Relaxed structures: WSnS4

In WSnS4, every S atom was replaced by Se or Te. Each began in the structure of WSnS4, and the atoms and the lattice relaxed within its symmetry.

WSnSe4 (P-6m2), relaxed in LDA (SIESTA):
{"group": "P-6m2", "cell": {"a": 3.483, "c": 12.712}, "sites": [["Se", "2g", 0, 0, 0.1271], ["Se", "2i", "2/3", "1/3", 0.3572], ["Sn", "1b", 0, 0, 0.5], ["W", "1e", "2/3", "1/3", 0]]}

WSnTe4 (P-6m2), relaxed in LDA (GPAW):
{"group": "P-6m2", "cell": {"a": 3.529, "c": 14.567}, "sites": [["Sn", "1b", 0, 0, 0.5], ["Te", "2g", 0, 0, 0.1218], ["Te", "2i", "2/3", "1/3", 0.3469], ["W", "1e", "2/3", "1/3", 0]]}

WSnSe4 (P-6m2), held on the lattice of WSnS4, relaxed in rev-vdW-DF2 (VASP):
{"group": "P-6m2", "cell": {"a": 3.379, "c": 12.171}, "sites": [["Se", "2g", 0, 0, 0.1345], ["Se", "2i", "2/3", "1/3", 0.3491], ["Sn", "1b", 0, 0, 0.5], ["W", "1e", "2/3", "1/3", 0]]}

WSnSe4 (P-6m2), held on the lattice of WSnS4, relaxed in LDA (SIESTA):
{"group": "P-6m2", "cell": {"a": 3.348, "c": 11.692}, "sites": [["Se", "2g", 0, 0, 0.1388], ["Se", "2i", "2/3", "1/3", 0.3456], ["Sn", "1b", 0, 0, 0.5], ["W", "1e", "2/3", "1/3", 0]]}
